Magnetic moments of VMnCoGa (P-43m)

The starting structure is Materials Project mp-1190398.

Method
VASP relaxed the atoms and the lattice in PBE, with PBE PAW potentials (V_pv, Mn_pv, Co, Ga_d), a 520 eV cutoff, Gaussian smearing of 0.1 eV and 5×5×5 k-points along the computed cell's own vectors. The spins are collinear and spin–orbit coupling is left out, so no moment has an orbital part. An atom's moment is the part within a sphere round it, so the atoms' moments needn't add up to the cell's. In a test, such moments on V to Ni lay typically 0.2 to 0.4 μB from measured ordered moments.

Computing times, on virtual CPUs of a shared Intel Xeon server
Method | k-points | Work | Runs | Total CPU time
PBE (VASP) | 5×5×5 | 1 cell of 16 atoms, relaxed | 3 | 30 min
A total includes any relaxation, mostly from another method's geometry, and further runs for band edges, spin states, other properties or references, whose cells and meshes can differ.

The PBE formation energy is against the pure elements, each relaxed by the same method, and has no fitted corrections. In a test on known compounds, such values lay typically 0.05 eV per atom from measured enthalpies, and over 0.18 in one case of ten. It doesn't show whether the crystal is stable against other compounds.

Structure
The crystal is cubic, P-43m (No. 215), with a = 5.752 Å. These and the sites are of the conventional cell, and the computed one has 16 atoms.

Element | Site | Position | Spin moment in PBE (μB)
V | 4e | 0.2570, 0.2570, 0.2570 | 0.12
Mn | 3c | 0, 1/2, 1/2 | −0.26
Mn | 1b | 1/2, 1/2, 1/2 | −0.44
Co | 1a | 0, 0, 0 | 0.69
Co | 3d | 0, 0, 1/2 | 0.20
Ga | 4e | 0.2462, 0.2462, 0.7538 | −0.01

Results
Net spin moment of the 16-atom cell: PBE gives 0.44 μB
Formation energy: PBE gives −0.297 eV/atom
Volume: PBE gives 11.89 Å³ per atom

In PBE the state given has antiparallel spins that don't cancel, and no gap or one of under 0.1 eV. Its spins started with sizes of 2.5 μB on V, 4 μB on Mn and 2.5 μB on Co. The crystal was first relaxed from a start with parallel spins, and one other pattern of signs was then tried at that geometry. That ended with much the same moments as the first. An order that wasn't tried may lie lower. The relaxation kept the symmetry of the atoms and their starting spins. Any distortions of under 0.02 Å were then averaged out.

Experiment
The measured saturation moment per atom is 0.0925 μB at 5 K (Ramesh Kumar et al., 2010; on samples of about this composition whose sites are disordered; it includes the orbital moment), while PBE gives 0.03 μB.